Relaxed structures: BN

A uniaxial stress strained BN along [100]. Positive strain is tensile. The atoms and the rest of the lattice relaxed, so that the only stress is the imposed one.

BN (Fmm2), -2.4% uniaxial strain along [100], relaxed in rev-vdW-DF2 (VASP):
{"group": "Fmm2", "cell": {"a": 2.452, "b": 6.579, "c": 4.368}, "sites": [["B", "4a", 0, 0, 0.9991], ["N", "4a", 0, 0, 0.6676]]}

BN (Fmm2), -1.2% uniaxial strain along [100], relaxed in rev-vdW-DF2 (VASP):
{"group": "Fmm2", "cell": {"a": 2.482, "b": 6.569, "c": 4.356}, "sites": [["B", "4a", 0, 0, 0.9996], ["N", "4a", 0, 0, 0.6671]]}

BN (Fmm2), +1.2% uniaxial strain along [100], relaxed in rev-vdW-DF2 (VASP):
{"group": "Fmm2", "cell": {"a": 2.543, "b": 6.545, "c": 4.333}, "sites": [["B", "4a", 0, 0, 0.0006], ["N", "4a", 0, 0, 0.6661]]}

BN (Fmm2), +2.4% uniaxial strain along [100], relaxed in rev-vdW-DF2 (VASP):
{"group": "Fmm2", "cell": {"a": 2.573, "b": 6.533, "c": 4.322}, "sites": [["B", "4a", 0, 0, 0.001], ["N", "4a", 0, 0, 0.6657]]}

BN (Fmm2), +2.4% uniaxial strain along [100], other dimensions held, relaxed in rev-vdW-DF2 (VASP):
{"group": "Fmm2", "cell": {"a": 2.573, "b": 6.558, "c": 4.344}, "sites": [["B", "4a", 0, 0, 0.0008], ["N", "4a", 0, 0, 0.6659]]}
